Relaxed structures: MoRuN2

In MoRuN2, every Ru atom was replaced by Zr or Ta. Each began in the structure of MoRuN2, and the atoms and the lattice relaxed within its symmetry.

MoRuN2 (P63/mmc), relaxed in LAK (VASP):
{"group": "P6_3/mmc", "cell": {"a": 2.918, "c": 11.184}, "sites": [["Mo", "2b", 0, 0, 0.25], ["N", "4f", "1/3", "2/3", 0.1316], ["Ru", "2a", 0, 0, 0]]}

MoZrN2 (P63/mmc), relaxed in PBEsol (GPAW):
{"group": "P6_3/mmc", "cell": {"a": 2.901, "c": 11.766}, "sites": [["Mo", "2b", 0, 0, 0.25], ["N", "4f", "1/3", "2/3", 0.139], ["Zr", "2a", 0, 0, 0]]}

MoZrN2 (P63/mmc), relaxed in PBE (VASP):
{"group": "P6_3/mmc", "cell": {"a": 2.934, "c": 11.91}, "sites": [["Mo", "2b", 0, 0, 0.25], ["N", "4f", "1/3", "2/3", 0.1397], ["Zr", "2a", 0, 0, 0]]}

MoZrN2 (P63/mmc), relaxed in LAK (VASP):
{"group": "P6_3/mmc", "cell": {"a": 2.949, "c": 12.037}, "sites": [["Mo", "2b", 0, 0, 0.25], ["N", "4f", "1/3", "2/3", 0.1406], ["Zr", "2a", 0, 0, 0]]}

MoTaN2 (P63/mmc), relaxed in r2SCAN (VASP):
{"group": "P6_3/mmc", "cell": {"a": 2.875, "c": 11.619}, "sites": [["Mo", "2b", 0, 0, 0.25], ["N", "4f", "1/3", "2/3", 0.1312], ["Ta", "2a", 0, 0, 0]]}

MoTaN2 (P63/mmc), relaxed in PBEsol (GPAW):
{"group": "P6_3/mmc", "cell": {"a": 2.86, "c": 11.511}, "sites": [["Mo", "2b", 0, 0, 0.25], ["N", "4f", "1/3", "2/3", 0.1308], ["Ta", "2a", 0, 0, 0]]}

MoTaN2 (P63/mmc), relaxed in LAK (VASP):
{"group": "P6_3/mmc", "cell": {"a": 2.897, "c": 11.746}, "sites": [["Mo", "2b", 0, 0, 0.25], ["N", "4f", "1/3", "2/3", 0.131], ["Ta", "2a", 0, 0, 0]]}

MoZrN2 (P63/mmc), held on the lattice of MoRuN2, relaxed in r2SCAN (VASP):
{"group": "P6_3/mmc", "cell": {"a": 2.878, "c": 11.097}, "sites": [["Mo", "2b", 0, 0, 0.25], ["N", "4f", "1/3", "2/3", 0.1363], ["Zr", "2a", 0, 0, 0]]}

MoZrN2 (P63/mmc), held on the lattice of MoRuN2, relaxed in PBEsol (GPAW):
{"group": "P6_3/mmc", "cell": {"a": 2.846, "c": 11.071}, "sites": [["Mo", "2b", 0, 0, 0.25], ["N", "4f", "1/3", "2/3", 0.136], ["Zr", "2a", 0, 0, 0]]}

MoZrN2 (P63/mmc), held on the lattice of MoRuN2, relaxed in PBE (VASP):
{"group": "P6_3/mmc", "cell": {"a": 2.879, "c": 11.184}, "sites": [["Mo", "2b", 0, 0, 0.25], ["N", "4f", "1/3", "2/3", 0.1363], ["Zr", "2a", 0, 0, 0]]}

MoZrN2 (P63/mmc), held on the lattice of MoRuN2, relaxed in LAK (VASP):
{"group": "P6_3/mmc", "cell": {"a": 2.919, "c": 11.184}, "sites": [["Mo", "2b", 0, 0, 0.25], ["N", "4f", "1/3", "2/3", 0.1359], ["Zr", "2a", 0, 0, 0]]}
